Orthorhombic Gd6Pt2Ga from first principles

The starting structure is that of Tm6Co2Ga (Immm), with Tm replaced by Gd, and Co replaced by Pt.

Method
VASP relaxed the atoms and the lattice in PBE+U, with PBE PAW potentials (Ga_d, Gd, Pt), a 520 eV cutoff, Gaussian smearing of 0.1 eV, U = 6 eV on Gd f and 4×4×4 k-points along the computed cell's own vectors. The spins are collinear and spin–orbit coupling is left out, so no moment has an orbital part. An atom's moment is the part within a sphere round it, so the atoms' moments needn't add up to the cell's. In a test, a search of spin orders like the one below ended with antiparallel spins for three in four known antiferromagnets, and with parallel ones for seven in eight ferromagnets.

Computing times, on virtual CPUs of a shared server
Method | k-points | Work | Runs | Total CPU time
PBE+U (VASP) | 4×4×4 | 1 cell of 18 atoms, relaxed | 7 | 98 h
A total includes any relaxation, mostly from another method's geometry, and further runs for band edges, spin states, other properties or references, whose cells and meshes can differ.

The PBE+U formation energy is against the pure elements, each relaxed by the same method, and has no fitted corrections. In a test on known compounds, such values lay typically 0.05 eV per atom from measured enthalpies, and over 0.18 in one case of ten. It doesn't show whether the crystal is stable against other compounds.

Structure
The crystal is orthorhombic, Immm (No. 71), with a = 9.464 Å, b = 9.735 Å, c = 10.591 Å. These and the sites are of the conventional cell, and the computed one has 18 atoms.

Element | Site | Position | Spin moment in PBE+U (μB)
Ga | 2d | 0, 1/2, 0 | −0.04
Ga | 2b | 1/2, 0, 0 | −0.07
Gd | 8l | 0, 0.3046, 0.2378 | 7.02
Gd | 8n | 0.2848, 0.3212, 0 | 7.00
Gd | 8m | 0.1994, 0, 0.1682 | 7.00
Pt | 4i | 0, 0, 0.3663 | −0.02
Pt | 4g | 0, 0.1606, 0 | −0.01

Results
Property | Method and value
Net spin moment of the 18-atom cell | PBE+U gives 89.50 μB
Formation energy | PBE+U gives −0.664 eV/atom
Volume | PBE+U gives 27.10 Å³ per atom

In PBE+U the state given has parallel spins, and no gap or one of under 0.1 eV. Its spins started with sizes of 7 μB on Gd. The crystal was first relaxed from a start with parallel spins, and two other patterns of signs were then tried at that geometry. The first state is the one given. The nearest other had antiparallel spins that don't cancel, with a net moment of 74.77 μB for this cell, and lay 2 meV per atom of Gd above it. So small a difference leaves the true order open. The relaxation kept the symmetry of the atoms and their starting spins. Any distortions of under 0.02 Å were then averaged out.